Relaxed structures: ScHfIrRh

In ScHfIrRh, one Rh atom in 8 was replaced by Ni, Ru or Ag. All runs used one cell of 32 atoms, in which the atoms and the lattice relaxed.

ScHfIrRh (F-43m), relaxed in r2SCAN:
{"group": "F-43m", "cell": {"a": 6.474}, "sites": [["Hf", "4b", 0, 0, 0.5], ["Ir", "4c", 0.25, 0.25, 0.25], ["Rh", "4d", 0.25, 0.25, 0.75], ["Sc", "4a", 0, 0, 0]]}

ScHfIrRh (F-43m), relaxed in PBEsol:
{"group": "F-43m", "cell": {"a": 6.429}, "sites": [["Hf", "4b", 0, 0, 0.5], ["Ir", "4c", 0.25, 0.25, 0.25], ["Rh", "4d", 0.25, 0.25, 0.75], ["Sc", "4a", 0, 0, 0]]}

ScHfIrRh (F-43m), relaxed in r2SCAN+rVV10:
{"group": "F-43m", "cell": {"a": 6.452}, "sites": [["Hf", "4b", 0, 0, 0.5], ["Ir", "4c", 0.25, 0.25, 0.25], ["Rh", "4d", 0.25, 0.25, 0.75], ["Sc", "4a", 0, 0, 0]]}

ScHfIrRh (F-43m), relaxed in HSE06:
{"group": "F-43m", "cell": {"a": 6.477}, "sites": [["Hf", "4b", 0, 0, 0.5], ["Ir", "4c", 0.25, 0.25, 0.25], ["Rh", "4d", 0.25, 0.25, 0.75], ["Sc", "4a", 0, 0, 0]]}

Ni substituting for Rh in ScHfIrRh (F-43m), 1 in 8, relaxed in r2SCAN:
{"group": "F-43m", "cell": {"a": 12.932}, "sites": [["Hf", "16e", 0.1247, 0.1247, 0.3753], ["Hf", "16e", 0.126, 0.126, 0.874], ["Ir", "4a", 0, 0, 0], ["Ir", "4b", 0, 0, 0.5], ["Ir", "24g", 0.0001, 0.25, 0.75], ["Ni", "4d", 0.25, 0.25, 0.75], ["Rh", "4c", 0.25, 0.25, 0.25], ["Rh", "24f", 0, 0, 0.2501], ["Sc", "16e", 0.1246, 0.1246, 0.1246], ["Sc", "16e", 0.1261, 0.1261, 0.6261]]}

Ni substituting for Rh in ScHfIrRh (F-43m), 1 in 8, relaxed in PBEsol:
{"group": "F-43m", "cell": {"a": 12.842}, "sites": [["Hf", "16e", 0.1248, 0.1248, 0.3752], ["Hf", "16e", 0.126, 0.126, 0.874], ["Ir", "4a", 0, 0, 0], ["Ir", "4b", 0, 0, 0.5], ["Ir", "24g", 0.0001, 0.25, 0.75], ["Ni", "4d", 0.25, 0.25, 0.75], ["Rh", "4c", 0.25, 0.25, 0.25], ["Rh", "24f", 0, 0, 0.25], ["Sc", "16e", 0.1247, 0.1247, 0.1247], ["Sc", "16e", 0.126, 0.126, 0.626]]}

Ni substituting for Rh in ScHfIrRh (F-43m), 1 in 8, relaxed in r2SCAN+rVV10:
{"group": "F-43m", "cell": {"a": 12.888}, "sites": [["Hf", "16e", 0.1247, 0.1247, 0.3753], ["Hf", "16e", 0.126, 0.126, 0.874], ["Ir", "4a", 0, 0, 0], ["Ir", "4b", 0, 0, 0.5], ["Ir", "24g", 0.0001, 0.25, 0.75], ["Ni", "4d", 0.25, 0.25, 0.75], ["Rh", "4c", 0.25, 0.25, 0.25], ["Rh", "24f", 0, 0, 0.2501], ["Sc", "16e", 0.1246, 0.1246, 0.1246], ["Sc", "16e", 0.1261, 0.1261, 0.6261]]}

Ni substituting for Rh in ScHfIrRh (F-43m), 1 in 8, relaxed in HSE06:
{"group": "F-43m", "cell": {"a": 12.936}, "sites": [["Hf", "16e", 0.1247, 0.1247, 0.3753], ["Hf", "16e", 0.1265, 0.1265, 0.8736], ["Ir", "4a", 0, 0, 0], ["Ir", "4b", 0, 0, 0.5], ["Ir", "24g", 0.001, 0.25, 0.25], ["Ni", "4d", 0.25, 0.25, 0.75], ["Rh", "4c", 0.25, 0.25, 0.25], ["Rh", "24f", 0, 0, 0.2498], ["Sc", "16e", 0.1245, 0.1245, 0.1245], ["Sc", "16e", 0.1263, 0.1263, 0.6263]]}

Ru substituting for Rh in ScHfIrRh (F-43m), 1 in 8, relaxed in r2SCAN:
{"group": "F-43m", "cell": {"a": 12.94}, "sites": [["Hf", "16e", 0.1248, 0.1248, 0.3752], ["Hf", "16e", 0.1254, 0.1254, 0.8746], ["Ir", "4a", 0, 0, 0], ["Ir", "4b", 0, 0, 0.5], ["Ir", "24g", 0, 0.25, 0.75], ["Rh", "4c", 0.25, 0.25, 0.25], ["Rh", "24f", 0, 0, 0.2501], ["Ru", "4d", 0.25, 0.25, 0.75], ["Sc", "16e", 0.1247, 0.1247, 0.1247], ["Sc", "16e", 0.1252, 0.1252, 0.6252]]}

Ru substituting for Rh in ScHfIrRh (F-43m), 1 in 8, relaxed in PBEsol:
{"group": "F-43m", "cell": {"a": 12.85}, "sites": [["Hf", "16e", 0.1248, 0.1248, 0.3752], ["Hf", "16e", 0.1254, 0.1254, 0.8746], ["Ir", "4a", 0, 0, 0], ["Ir", "4b", 0, 0, 0.5], ["Ir", "24g", 0, 0.25, 0.25], ["Rh", "4c", 0.25, 0.25, 0.25], ["Rh", "24f", 0, 0, 0.2501], ["Ru", "4d", 0.25, 0.25, 0.75], ["Sc", "16e", 0.1247, 0.1247, 0.1247], ["Sc", "16e", 0.1253, 0.1253, 0.6253]]}

Ru substituting for Rh in ScHfIrRh (F-43m), 1 in 8, relaxed in r2SCAN+rVV10:
{"group": "F-43m", "cell": {"a": 12.896}, "sites": [["Hf", "16e", 0.1248, 0.1248, 0.3752], ["Hf", "16e", 0.1253, 0.1253, 0.8747], ["Ir", "4a", 0, 0, 0], ["Ir", "4b", 0, 0, 0.5], ["Ir", "24g", 0, 0.25, 0.75], ["Rh", "4c", 0.25, 0.25, 0.25], ["Rh", "24f", 0, 0, 0.2501], ["Ru", "4d", 0.25, 0.25, 0.75], ["Sc", "16e", 0.1247, 0.1247, 0.1247], ["Sc", "16e", 0.1252, 0.1252, 0.6252]]}

Ru substituting for Rh in ScHfIrRh (F-43m), 1 in 8, relaxed in HSE06:
{"group": "F-43m", "cell": {"a": 12.944}, "sites": [["Hf", "16e", 0.1247, 0.1247, 0.3753], ["Hf", "16e", 0.1252, 0.1252, 0.8748], ["Ir", "4a", 0, 0, 0], ["Ir", "4b", 0, 0, 0.5], ["Ir", "24g", 0.0003, 0.25, 0.75], ["Rh", "4c", 0.25, 0.25, 0.25], ["Rh", "24f", 0, 0, 0.2503], ["Ru", "4d", 0.25, 0.25, 0.75], ["Sc", "16e", 0.1246, 0.1246, 0.1246], ["Sc", "16e", 0.1251, 0.1251, 0.6251]]}

Ag substituting for Rh in ScHfIrRh (F-43m), 1 in 8, relaxed in r2SCAN:
{"group": "F-43m", "cell": {"a": 12.984}, "sites": [["Ag", "4d", 0.25, 0.25, 0.75], ["Hf", "16e", 0.123, 0.123, 0.877], ["Hf", "16e", 0.1251, 0.1251, 0.3749], ["Ir", "4a", 0, 0, 0], ["Ir", "4b", 0, 0, 0.5], ["Ir", "24g", 0.0004, 0.25, 0.25], ["Rh", "4c", 0.25, 0.25, 0.25], ["Rh", "24f", 0, 0, 0.2497], ["Sc", "16e", 0.1237, 0.1237, 0.6237], ["Sc", "16e", 0.1255, 0.1255, 0.1255]]}

Ag substituting for Rh in ScHfIrRh (F-43m), 1 in 8, relaxed in PBEsol:
{"group": "F-43m", "cell": {"a": 12.893}, "sites": [["Ag", "4d", 0.25, 0.25, 0.75], ["Hf", "16e", 0.1231, 0.1231, 0.8769], ["Hf", "16e", 0.1252, 0.1252, 0.3748], ["Ir", "4a", 0, 0, 0], ["Ir", "4b", 0, 0, 0.5], ["Ir", "24g", 0.0003, 0.25, 0.25], ["Rh", "4c", 0.25, 0.25, 0.25], ["Rh", "24f", 0, 0, 0.2498], ["Sc", "16e", 0.1237, 0.1237, 0.6237], ["Sc", "16e", 0.1255, 0.1255, 0.1255]]}

Ag substituting for Rh in ScHfIrRh (F-43m), 1 in 8, relaxed in r2SCAN+rVV10:
{"group": "F-43m", "cell": {"a": 12.939}, "sites": [["Ag", "4d", 0.25, 0.25, 0.75], ["Hf", "16e", 0.1231, 0.1231, 0.8769], ["Hf", "16e", 0.1251, 0.1251, 0.3749], ["Ir", "4a", 0, 0, 0], ["Ir", "4b", 0, 0, 0.5], ["Ir", "24g", 0.0004, 0.25, 0.25], ["Rh", "4c", 0.25, 0.25, 0.25], ["Rh", "24f", 0, 0, 0.2497], ["Sc", "16e", 0.1238, 0.1238, 0.6238], ["Sc", "16e", 0.1255, 0.1255, 0.1255]]}

Ag substituting for Rh in ScHfIrRh (F-43m), 1 in 8, relaxed in HSE06:
{"group": "F-43m", "cell": {"a": 12.991}, "sites": [["Ag", "4d", 0.25, 0.25, 0.75], ["Hf", "16e", 0.123, 0.123, 0.877], ["Hf", "16e", 0.125, 0.125, 0.375], ["Ir", "4a", 0, 0, 0], ["Ir", "4b", 0, 0, 0.5], ["Ir", "24g", 0.001, 0.25, 0.25], ["Rh", "4c", 0.25, 0.25, 0.25], ["Rh", "24f", 0, 0, 0.2496], ["Sc", "16e", 0.1237, 0.1237, 0.6237], ["Sc", "16e", 0.1254, 0.1254, 0.1254]]}
